Relaxed structures: Mg2SiO4

Films of Mg2SiO4 with (010) faces were cut to different thicknesses. Each has the bulk's composition, and bare surfaces. Indices refer to the conventional cell of the ordered crystal (Fddd). The in-plane lattice was held at the bulk's, and all atoms relaxed.

Mg2SiO4 (Fddd), relaxed in HSE06:
{"group": "Fddd", "origin": 2, "cell": {"a": 5.845, "b": 9.298, "c": 10.746}, "sites": [["Mg", "16f", 0.125, 0.3192, 0.125], ["O", "32h", 0.0323, 0.2624, 0.9536], ["Si", "8b", 0.125, 0.125, 0.625]]}

Mg2SiO4 (Fddd), relaxed in r2SCAN+D3(BJ):
{"group": "Fddd", "origin": 2, "cell": {"a": 5.793, "b": 9.247, "c": 10.746}, "sites": [["Mg", "16f", 0.125, 0.3175, 0.125], ["O", "32h", 0.0341, 0.2617, 0.9531], ["Si", "8b", 0.125, 0.125, 0.625]]}

The (010) surface of Mg2SiO4 (Fddd), 4.7 Å film, relaxed in HSE06:
14
Lattice="5.8442 0 0 -2.9221 5.373 0 0 0 17.4403" pbc="T T F"
O 4.878 0.989 6.652
O -1.955 4.384 6.652
Mg -1.461 2.687 7.274
Si 0 0 7.442
Mg 2.922 0 8.284
O 1.029 0.78 8.529
O 1.893 4.593 8.529
O 3.354 1.906 8.911
O -0.432 3.467 8.911
Mg 1.461 2.687 9.157
Si -1.461 2.687 9.999
Mg 0 0 10.167
O -0.494 1.698 10.788
O 3.416 3.675 10.788

The (010) surface of Mg2SiO4 (Fddd), 4.7 Å film, relaxed in PBEsol:
14
Lattice="5.8296 0 0 -2.9148 5.3984 0 0 0 17.4403" pbc="T T F"
O 4.813 0.965 6.649
O -1.898 4.434 6.649
Mg -1.457 2.699 7.28
Si 0 0 7.439
Mg 2.915 0 8.21
O 1.018 0.808 8.526
O 1.897 4.59 8.526
O 3.354 1.891 8.914
O -0.439 3.507 8.914
Mg 1.457 2.699 9.231
Si -1.457 2.699 10.001
Mg 0 0 10.16
O -0.441 1.735 10.791
O 3.355 3.664 10.791

The (010) surface of Mg2SiO4 (Fddd), 4.7 Å film, relaxed in r2SCAN:
14
Lattice="5.8271 0 0 -2.9136 5.3856 0 0 0 17.4403" pbc="T T F"
O 4.835 0.974 6.656
O -1.921 4.411 6.656
Mg -1.457 2.693 7.276
Si 0 0 7.443
Mg 2.914 0 8.238
O 1.019 0.796 8.527
O 1.895 4.59 8.527
O 3.352 1.897 8.913
O -0.438 3.489 8.913
Mg 1.457 2.693 9.202
Si -1.457 2.693 9.997
Mg 0 0 10.164
O -0.465 1.719 10.784
O 3.378 3.667 10.784

The (010) surface of Mg2SiO4 (Fddd), 4.7 Å film, relaxed in r2SCAN+D3(BJ):
14
Lattice="5.7942 0 0 -2.8971 5.372 0 0 0 17.4403" pbc="T T F"
O 4.775 0.955 6.657
O -1.878 4.417 6.657
Mg -1.449 2.686 7.286
Si 0 0 7.438
Mg 2.897 0 8.196
O 1.003 0.812 8.517
O 1.894 4.56 8.517
O 3.342 1.874 8.923
O -0.445 3.498 8.923
Mg 1.449 2.686 9.244
Si -1.449 2.686 10.002
Mg 0 0 10.154
O -0.429 1.731 10.784
O 3.326 3.641 10.784

The (010) surface of Mg2SiO4 (Fddd), 7.0 Å film, relaxed in HSE06:
21
Lattice="5.8442 0 0 -2.9221 5.373 0 0 0 19.7663" pbc="T T F"
O -0.304 1.337 6.66
O 3.226 4.036 6.66
Mg -1.461 2.687 7.16
Si 0 0 7.503
Mg 1.461 2.687 8.221
O 1.134 0.588 8.573
O 1.788 4.785 8.573
O 3.372 1.938 8.839
O -0.45 3.435 8.839
Mg 2.922 0 9.345
Si -1.461 2.687 9.883
Mg 0 0 10.421
O -0.45 1.938 10.927
O 3.372 3.435 10.927
O 1.788 0.588 11.193
O 1.134 4.785 11.193
Mg 1.461 2.687 11.545
Si 2.922 0 12.263
Mg -1.461 2.687 12.606
O 3.226 1.337 13.106
O -0.304 4.036 13.106

The (010) surface of Mg2SiO4 (Fddd), 7.0 Å film, relaxed in PBEsol:
21
Lattice="5.8296 0 0 -2.9148 5.3984 0 0 0 19.7663" pbc="T T F"
O -0.281 1.352 6.646
O 3.196 4.046 6.646
Mg -1.457 2.699 7.154
Si 0 0 7.497
Mg 1.457 2.699 8.21
O 1.138 0.585 8.577
O 1.776 4.814 8.577
O 3.357 1.945 8.831
O -0.443 3.454 8.831
Mg 2.915 0 9.362
Si -1.457 2.699 9.883
Mg 0 0 10.405
O -0.443 1.945 10.936
O 3.357 3.454 10.936
O 1.776 0.585 11.189
O 1.138 4.814 11.189
Mg 1.457 2.699 11.557
Si 2.915 0 12.269
Mg -1.457 2.699 12.612
O 3.196 1.352 13.12
O -0.281 4.046 13.12

The (010) surface of Mg2SiO4 (Fddd), 7.0 Å film, relaxed in r2SCAN:
21
Lattice="5.8271 0 0 -2.9136 5.3856 0 0 0 19.7663" pbc="T T F"
O -0.296 1.342 6.659
O 3.209 4.044 6.659
Mg -1.457 2.693 7.16
Si 0 0 7.503
Mg 1.457 2.693 8.214
O 1.135 0.583 8.575
O 1.779 4.803 8.575
O 3.359 1.942 8.838
O -0.446 3.444 8.838
Mg 2.914 0 9.352
Si -1.457 2.693 9.883
Mg 0 0 10.414
O -0.446 1.942 10.928
O 3.359 3.444 10.928
O 1.779 0.583 11.191
O 1.135 4.803 11.191
Mg 1.457 2.693 11.552
Si 2.914 0 12.263
Mg -1.457 2.693 12.606
O 3.209 1.342 13.107
O -0.296 4.044 13.107

The (010) surface of Mg2SiO4 (Fddd), 7.0 Å film, relaxed in r2SCAN+D3(BJ):
21
Lattice="5.7942 0 0 -2.8971 5.372 0 0 0 19.7663" pbc="T T F"
O -0.28 1.345 6.659
O 3.177 4.027 6.659
Mg -1.449 2.686 7.164
Si 0 0 7.504
Mg 1.449 2.686 8.209
O 1.131 0.577 8.578
O 1.766 4.795 8.578
O 3.337 1.937 8.838
O -0.44 3.435 8.838
Mg 2.897 0 9.361
Si -1.449 2.686 9.883
Mg 0 0 10.405
O -0.44 1.937 10.928
O 3.337 3.435 10.928
O 1.766 0.577 11.189
O 1.131 4.795 11.189
Mg 1.449 2.686 11.558
Si 2.897 0 12.263
Mg -1.449 2.686 12.602
O 3.177 1.345 13.107
O -0.28 4.027 13.107

The (010) surface of Mg2SiO4 (Fddd), 9.3 Å film, relaxed in HSE06:
28
Lattice="5.8442 0 0 -2.9221 5.373 0 0 0 22.0924" pbc="T T F"
O -0.322 1.324 6.643
O 3.244 4.049 6.643
Mg -1.461 2.687 7.157
Si 0 0 7.471
Mg 1.461 2.687 8.334
O 1.135 0.552 8.581
O 1.787 4.821 8.581
O 3.323 2.005 8.816
O -0.401 3.368 8.816
Mg 2.922 0 9.294
Si -1.461 2.687 9.877
Mg 0 0 10.228
O -0.662 1.704 10.88
O 3.584 3.669 10.88
O 2.123 0.982 11.212
O 0.799 4.391 11.212
Mg 1.461 2.687 11.864
Si 2.922 0 12.216
Mg -1.461 2.687 12.798
O 3.982 0.681 13.277
O -1.06 4.692 13.277
O 0.326 2.134 13.512
O 2.596 3.239 13.512
Mg 0 0 13.758
Si 1.461 2.687 14.621
Mg 2.922 0 14.935
O 1.783 1.362 15.45
O 1.139 4.011 15.45

The (010) surface of Mg2SiO4 (Fddd), 9.3 Å film, relaxed in PBEsol:
28
Lattice="5.8296 0 0 -2.9148 5.3984 0 0 0 22.0924" pbc="T T F"
O -0.29 1.343 6.637
O 3.205 4.056 6.637
Mg -1.457 2.699 7.151
Si 0 0 7.475
Mg 1.457 2.699 8.302
O 1.139 0.551 8.59
O 1.775 4.848 8.59
O 3.314 2.005 8.806
O -0.399 3.393 8.806
Mg 2.915 0 9.313
Si -1.457 2.699 9.875
Mg 0 0 10.249
O -0.644 1.725 10.895
O 3.559 3.673 10.895
O 2.102 0.974 11.198
O 0.813 4.425 11.198
Mg 1.457 2.699 11.843
Si 2.915 0 12.218
Mg -1.457 2.699 12.78
O 3.973 0.694 13.286
O -1.058 4.705 13.286
O 0.318 2.148 13.503
O 2.597 3.25 13.503
Mg 0 0 13.791
Si 1.457 2.699 14.617
Mg 2.915 0 14.941
O 1.748 1.356 15.456
O 1.167 4.042 15.456

The (010) surface of Mg2SiO4 (Fddd), 9.3 Å film, relaxed in r2SCAN:
28
Lattice="5.8271 0 0 -2.9136 5.3856 0 0 0 22.0924" pbc="T T F"
O -0.303 1.333 6.652
O 3.217 4.053 6.652
Mg -1.457 2.693 7.159
Si 0 0 7.483
Mg 1.457 2.693 8.311
O 1.136 0.546 8.591
O 1.777 4.839 8.591
O 3.314 2.005 8.815
O -0.4 3.38 8.815
Mg 2.914 0 9.308
Si -1.457 2.693 9.875
Mg 0 0 10.248
O -0.649 1.719 10.885
O 3.563 3.667 10.885
O 2.106 0.974 11.207
O 0.807 4.412 11.207
Mg 1.457 2.693 11.844
Si 2.914 0 12.217
Mg -1.457 2.693 12.785
O 3.97 0.687 13.278
O -1.057 4.698 13.278
O 0.321 2.147 13.502
O 2.593 3.239 13.502
Mg 0 0 13.781
Si 1.457 2.693 14.609
Mg 2.914 0 14.933
O 1.76 1.36 15.44
O 1.153 4.026 15.44

The (010) surface of Mg2SiO4 (Fddd), 9.3 Å film, relaxed in r2SCAN+D3(BJ):
28
Lattice="5.7942 0 0 -2.8971 5.372 0 0 0 22.0924" pbc="T T F"
O -0.282 1.338 6.66
O 3.179 4.034 6.66
Mg -1.449 2.686 7.167
Si 0 0 7.492
Mg 1.449 2.686 8.298
O 1.134 0.539 8.599
O 1.763 4.833 8.599
O 3.293 1.998 8.818
O -0.396 3.374 8.818
Mg 2.897 0 9.324
Si -1.449 2.686 9.878
Mg 0 0 10.259
O -0.64 1.719 10.891
O 3.537 3.653 10.891
O 2.088 0.967 11.201
O 0.809 4.405 11.201
Mg 1.449 2.686 11.834
Si 2.897 0 12.214
Mg -1.449 2.686 12.769
O 3.95 0.688 13.274
O -1.053 4.684 13.274
O 0.315 2.147 13.493
O 2.582 3.225 13.493
Mg 0 0 13.795
Si 1.449 2.686 14.6
Mg 2.897 0 14.925
O 1.731 1.348 15.432
O 1.166 4.024 15.432

The (010) surface of Mg2SiO4 (Fddd), 11.6 Å film, relaxed in HSE06:
35
Lattice="5.8442 0 0 -2.9221 5.373 0 0 0 24.4184" pbc="T T F"
O -0.304 1.328 6.657
O 3.226 4.045 6.657
Mg -1.461 2.687 7.139
Si 0 0 7.496
Mg 1.461 2.687 8.307
O 1.131 0.556 8.596
O 1.791 4.817 8.596
O 3.339 1.981 8.804
O -0.417 3.392 8.804
Mg 2.922 0 9.307
Si -1.461 2.687 9.853
Mg 0 0 10.319
O -0.591 1.79 10.89
O 3.513 3.583 10.89
O 2.032 0.893 11.175
O 0.89 4.48 11.175
Mg 1.461 2.687 11.768
Si 2.922 0 12.209
Mg -1.461 2.687 12.651
O 3.812 0.893 13.243
O -0.89 4.48 13.243
O 0.591 1.79 13.528
O 2.331 3.583 13.528
Mg 0 0 14.099
Si 1.461 2.687 14.566
Mg 2.922 0 15.111
O 2.505 1.981 15.614
O 0.417 3.392 15.614
O 4.713 0.556 15.822
O -1.791 4.817 15.822
Mg -1.461 2.687 16.112
Si 0 0 16.922
Mg 1.461 2.687 17.28
O 0.304 1.328 17.762
O 2.618 4.045 17.762

The (010) surface of Mg2SiO4 (Fddd), 11.6 Å film, relaxed in PBEsol:
35
Lattice="5.8296 0 0 -2.9148 5.3984 0 0 0 24.4184" pbc="T T F"
O -0.276 1.347 6.647
O 3.191 4.052 6.647
Mg -1.457 2.699 7.136
Si 0 0 7.494
Mg 1.457 2.699 8.277
O 1.135 0.555 8.6
O 1.779 4.844 8.6
O 3.329 1.983 8.797
O -0.415 3.415 8.797
Mg 2.915 0 9.318
Si -1.457 2.699 9.856
Mg 0 0 10.329
O -0.574 1.807 10.903
O 3.488 3.591 10.903
O 2.017 0.889 11.164
O 0.898 4.509 11.164
Mg 1.457 2.699 11.743
Si 2.915 0 12.209
Mg -1.457 2.699 12.676
O 3.813 0.889 13.255
O -0.898 4.509 13.255
O 0.574 1.807 13.515
O 2.341 3.591 13.515
Mg 0 0 14.089
Si 1.457 2.699 14.562
Mg 2.915 0 15.101
O 2.5 1.983 15.621
O 0.415 3.415 15.621
O 4.694 0.555 15.819
O -1.779 4.844 15.819
Mg -1.457 2.699 16.142
Si 0 0 16.925
Mg 1.457 2.699 17.283
O 0.276 1.347 17.772
O 2.639 4.052 17.772

The (010) surface of Mg2SiO4 (Fddd), 11.6 Å film, relaxed in r2SCAN:
35
Lattice="5.8271 0 0 -2.9136 5.3856 0 0 0 24.4184" pbc="T T F"
O -0.29 1.336 6.664
O 3.203 4.049 6.664
Mg -1.457 2.693 7.145
Si 0 0 7.504
Mg 1.457 2.693 8.289
O 1.132 0.551 8.603
O 1.781 4.835 8.603
O 3.33 1.982 8.808
O -0.416 3.403 8.808
Mg 2.914 0 9.316
Si -1.457 2.693 9.859
Mg 0 0 10.334
O -0.578 1.803 10.898
O 3.492 3.583 10.898
O 2.018 0.887 11.173
O 0.895 4.499 11.173
Mg 1.457 2.693 11.748
Si 2.914 0 12.209
Mg -1.457 2.693 12.671
O 3.809 0.887 13.245
O -0.895 4.499 13.245
O 0.578 1.803 13.52
O 2.336 3.583 13.52
Mg 0 0 14.084
Si 1.457 2.693 14.559
Mg 2.914 0 15.103
O 2.498 1.982 15.61
O 0.416 3.403 15.61
O 4.695 0.551 15.815
O -1.781 4.835 15.815
Mg -1.457 2.693 16.13
Si 0 0 16.914
Mg 1.457 2.693 17.273
O 0.29 1.336 17.755
O 2.624 4.049 17.755

The (010) surface of Mg2SiO4 (Fddd), 11.6 Å film, relaxed in r2SCAN+D3(BJ):
35
Lattice="5.7942 0 0 -2.8971 5.372 0 0 0 24.4184" pbc="T T F"
O -0.272 1.34 6.675
O 3.169 4.032 6.675
Mg -1.449 2.686 7.16
Si 0 0 7.516
Mg 1.449 2.686 8.284
O 1.129 0.546 8.614
O 1.768 4.826 8.614
O 3.309 1.976 8.818
O -0.412 3.396 8.818
Mg 2.897 0 9.332
Si -1.449 2.686 9.87
Mg 0 0 10.346
O -0.569 1.8 10.909
O 3.467 3.572 10.909
O 2.003 0.882 11.172
O 0.894 4.49 11.172
Mg 1.449 2.686 11.739
Si 2.897 0 12.209
Mg -1.449 2.686 12.679
O 3.791 0.882 13.246
O -0.894 4.49 13.246
O 0.569 1.8 13.51
O 2.328 3.572 13.51
Mg 0 0 14.073
Si 1.449 2.686 14.549
Mg 2.897 0 15.086
O 2.485 1.976 15.6
O 0.412 3.396 15.6
O 4.665 0.546 15.804
O -1.768 4.826 15.804
Mg -1.449 2.686 16.135
Si 0 0 16.903
Mg 1.449 2.686 17.258
O 0.272 1.34 17.744
O 2.625 4.032 17.744
